Monoclinic Ti4Co7Ni from first principles

Ti4Co7Ni was derived from TiCo2 (Fd-3m) by replacing 12.5% of the Co by Ni in an ordered pattern.

Our DFT code relaxed the cell in r2SCAN, with our DFT code's soft PAW datasets, plane waves to 500 eV, Gaussian smearing of 0.1 eV. A copy was also relaxed with the hybrid HSE06 (our DFT code) and PBEsol (our DFT code).

Computing times, on virtual CPUs of a shared AMD EPYC server
Method | k-points | One run
r2SCAN (our DFT code) | 7×7×5 | 2.4 min on 1 CPU
PBEsol (our DFT code) | 7×7×5 | 83 s on 1 CPU
TM (VASP) | 7×7×5 | not given
HSE06 (our DFT code) | 7×7×5 | 2 min on 8 CPUs
One run is the wall time to compute the 12-atom cell from scratch, at fixed geometry with those k-points, plus any analysis of its bands, orbitals and charges, which differs between methods.

The properties listed below are for a state with no moment on Co or Ni. HSE06 tends to make a metal's bands too wide and its moments too large, so a GGA is often nearer to measurement. The density of states is a broadened average over interpolated bands, and can be 20% or more from the value at the Fermi level itself.

{"space_group": "P2/m (No. 10)", "abc_angstrom": [4.653, 4.663, 6.585], "angles": [90, 90.2, 90], "sites": [["Ti", "2m", 0.2494, 0, 0.6235], ["Ti", "2n", 0.7497, 0.5, 0.1261], ["Ni", "1a", 0, 0, 0], ["Co", "1h", 0.5, 0.5, 0.5], ["Co", "4o", 0.2531, 0.2497, 0.2513], ["Co", "1d", 0.5, 0, 0], ["Co", "1f", 0, 0.5, 0.5]]}

Property | Method and value
Formation energy (eV/atom) | r2SCAN gives −0.170, HSE06 gives 0.219, PBEsol gives −0.350
Volume per atom (Å³) | r2SCAN gives 11.91, HSE06 gives 11.76, PBEsol gives 11.77
Bulk modulus (GPa) | PBEsol gives 228
Density of states within 0.4 eV of E_F (states/eV per atom) | r2SCAN gives 1.31, HSE06 gives 0.88, PBEsol gives 1.38
Shear modulus (GPa) | PBEsol gives 119

It has no band gap in r2SCAN, and the states at the Fermi level are mainly Co d and Ti d. It has none in HSE06 either. The force field EAM disagrees on the shear modulus, giving 68 GPa.

At 0 K, r2SCAN finds it unstable, with imaginary vibration at the zone centre (down to 32i cm⁻¹).